Crystal record: VSn2NbS8 (P2/m)

The starting structure is that of SnS2 (P-3m1), with 1/4 of the Sn replaced by Nb and 1/4 of the Sn replaced by V in one ordered arrangement.

The geometry is from PBE+D3(BJ) (VASP, 500 eV cutoff) under symmetry constraints. Single-point runs followed with LAK (VASP) and LDA (Quantum ESPRESSO).

Computing times, on virtual CPUs of a shared server
Method | k-points | One run
PBE+D3(BJ) (VASP) | 5×9×3 | not given
LDA (Quantum ESPRESSO) | 5×9×3 | 8.2 min on 16 CPUs
LAK (VASP) | 5×9×3 | not given
HSE06 (VASP) | 3×5×2 | not given
One run is the wall time to compute the 12-atom cell from scratch, at fixed geometry with those k-points, plus any analysis of its bands, orbitals and charges, which differs between methods.

The density of states is a broadened average over interpolated bands, and can be 20% or more from the value at the Fermi level itself. The formation energy's elemental references include the S8 molecule. The spins were started parallel, and another order may lie lower.

Property | PBE+D3(BJ) | LAK | LDA
Formation energy (eV/atom) | −0.722 | n/a | n/a
Spin moment per atom (μB) | 0.15 | 0.17 | 0.12
Volume per atom (Å³) | 20.18 | n/a | n/a
Density of states within 0.4 eV of E_F (states/eV per atom) | 0.31 | 0.18 | 0.36

It has no band gap in PBE+D3(BJ), and the states at the Fermi level are mainly V d.

The crystal is monoclinic (P2/m). Its primitive cell in JSON:
{"lattice_angstrom": [[6.0656, 0.0, -0.0029], [0.0, 3.5087, 0.0], [-0.0049, 0.0, 11.3778]], "species": ["S", "S", "S", "S", "S", "S", "S", "S", "V", "Nb", "Sn", "Sn"], "fractional": [[0.3338, 0.0, 0.1347], [0.1722, 0.5, 0.3751], [0.3394, 0.0, 0.6201], [0.1663, 0.5, 0.8651], [0.8337, 0.5, 0.1349], [0.6606, 0.0, 0.3799], [0.8278, 0.5, 0.6249], [0.6662, 0.0, 0.8653], [0.5, 0.5, 0.5], [0.0, 0.0, 0.5], [0.0, 0.0, 0.0], [0.5, 0.5, 0.0]]}